Relaxed structures: IrCuAl2

One point defect at a time was put into IrCuAl2: Al vacancy (12-fold site); Cu vacancy; Cu-on-Ir antisite. The perfect cell has 32 atoms. Its lattice was held, and the atoms relaxed.

A neutral Al vacancy (12-fold site) in IrCuAl2 (Cmme), 32-atom cell, relaxed in r2SCAN:
{"group": "F222", "cell": {"a": 10.138, "b": 10.413, "c": 16.111}, "sites": [["Al", "4d", 0.25, 0.25, 0.75], ["Al", "8f", 0, 0.2492, 0], ["Al", "8h", 0.25, 0.25, 0.5009], ["Al", "8j", 0.0259, 0.25, 0.25], ["Al", "16k", 0.1265, 0.087, 0.6267], ["Al", "16k", 0.1289, 0.0898, 0.126], ["Cu", "4a", 0, 0, 0], ["Cu", "4b", 0, 0, 0.5], ["Cu", "8e", 0.2485, 0, 0], ["Cu", "8g", 0, 0, 0.2494], ["Cu", "8i", 0.25, 0.0094, 0.25], ["Ir", "16k", 0.1216, 0.1571, 0.3798], ["Ir", "16k", 0.1234, 0.1594, 0.8742]]}

A neutral Al vacancy (12-fold site) in IrCuAl2 (Cmme), 32-atom cell, relaxed in PBE:
{"group": "F222", "cell": {"a": 10.222, "b": 10.503, "c": 16.248}, "sites": [["Al", "4d", 0.25, 0.25, 0.75], ["Al", "8f", 0, 0.2492, 0], ["Al", "8h", 0.25, 0.25, 0.501], ["Al", "8j", 0.0264, 0.25, 0.25], ["Al", "16k", 0.1264, 0.087, 0.6268], ["Al", "16k", 0.129, 0.09, 0.1261], ["Cu", "4a", 0, 0, 0], ["Cu", "4b", 0, 0, 0.5], ["Cu", "8e", 0.2486, 0, 0], ["Cu", "8g", 0, 0, 0.2494], ["Cu", "8i", 0.25, 0.0099, 0.25], ["Ir", "16k", 0.1216, 0.1571, 0.3799], ["Ir", "16k", 0.1234, 0.1595, 0.8742]]}

A neutral Cu vacancy in IrCuAl2 (Cmme), 32-atom cell, relaxed in r2SCAN:
{"group": "F222", "cell": {"a": 10.138, "b": 10.413, "c": 16.111}, "sites": [["Al", "4c", 0.25, 0.25, 0.25], ["Al", "4d", 0.25, 0.25, 0.75], ["Al", "8f", 0, 0.2436, 0.5], ["Al", "8h", 0.25, 0.25, 0.0001], ["Al", "8j", 0.0001, 0.25, 0.75], ["Al", "16k", 0.1201, 0.082, 0.6215], ["Al", "16k", 0.1253, 0.085, 0.1246], ["Cu", "4a", 0, 0, 0], ["Cu", "8e", 0.2478, 0, 0.5], ["Cu", "8g", 0, 0, 0.25], ["Cu", "8i", 0.25, 0.0011, 0.75], ["Ir", "16k", 0.125, 0.1605, 0.875], ["Ir", "16k", 0.1261, 0.1604, 0.3746]]}

A neutral Cu vacancy in IrCuAl2 (Cmme), 32-atom cell, relaxed in PBE:
{"group": "F222", "cell": {"a": 10.222, "b": 10.503, "c": 16.248}, "sites": [["Al", "4c", 0.25, 0.25, 0.25], ["Al", "4d", 0.25, 0.25, 0.75], ["Al", "8f", 0, 0.2429, 0.5], ["Al", "8h", 0.25, 0.25, 0.0001], ["Al", "8j", 0.0001, 0.25, 0.75], ["Al", "16k", 0.1196, 0.0819, 0.6214], ["Al", "16k", 0.1253, 0.0848, 0.1245], ["Cu", "4a", 0, 0, 0], ["Cu", "8e", 0.2468, 0, 0.5], ["Cu", "8g", 0, 0, 0.2499], ["Cu", "8i", 0.25, 0.0013, 0.75], ["Ir", "16k", 0.125, 0.1606, 0.8751], ["Ir", "16k", 0.1263, 0.1604, 0.3746]]}

A neutral Cu-on-Ir antisite in IrCuAl2 (Cmme), 32-atom cell, relaxed in r2SCAN:
{"group": "Fmm2", "cell": {"a": 10.138, "b": 16.111, "c": 10.413}, "sites": [["Al", "4a", 0, 0, 0.2165], ["Al", "4a", 0, 0, 0.7151], ["Al", "8b", 0.25, 0.25, 0.2119], ["Al", "8c", 0, 0.249, 0.0367], ["Al", "8d", 0.2432, 0, 0.5361], ["Al", "16e", 0.1248, 0.1239, 0.8747], ["Al", "16e", 0.1253, 0.1252, 0.375], ["Cu", "4a", 0, 0, 0.9776], ["Cu", "16e", 0.1244, 0.1254, 0.6259], ["Cu", "16e", 0.1248, 0.1234, 0.1227], ["Ir", "4a", 0, 0, 0.4668], ["Ir", "8b", 0.25, 0.25, 0.4661], ["Ir", "8c", 0, 0.2485, 0.2821], ["Ir", "8d", 0.2471, 0, 0.2826]]}

A neutral Cu-on-Ir antisite in IrCuAl2 (Cmme), 32-atom cell, relaxed in PBE:
{"group": "Fmm2", "cell": {"a": 10.222, "b": 16.248, "c": 10.503}, "sites": [["Al", "4a", 0, 0, 0.2169], ["Al", "4a", 0, 0, 0.7144], ["Al", "8b", 0.25, 0.25, 0.212], ["Al", "8c", 0, 0.249, 0.0367], ["Al", "8d", 0.2427, 0, 0.5362], ["Al", "16e", 0.1247, 0.1241, 0.8746], ["Al", "16e", 0.1253, 0.1252, 0.375], ["Cu", "4a", 0, 0, 0.9773], ["Cu", "16e", 0.1244, 0.1255, 0.6258], ["Cu", "16e", 0.1249, 0.1234, 0.1229], ["Ir", "4a", 0, 0, 0.4666], ["Ir", "8b", 0.25, 0.25, 0.4662], ["Ir", "8c", 0, 0.2485, 0.282], ["Ir", "8d", 0.248, 0, 0.2829]]}
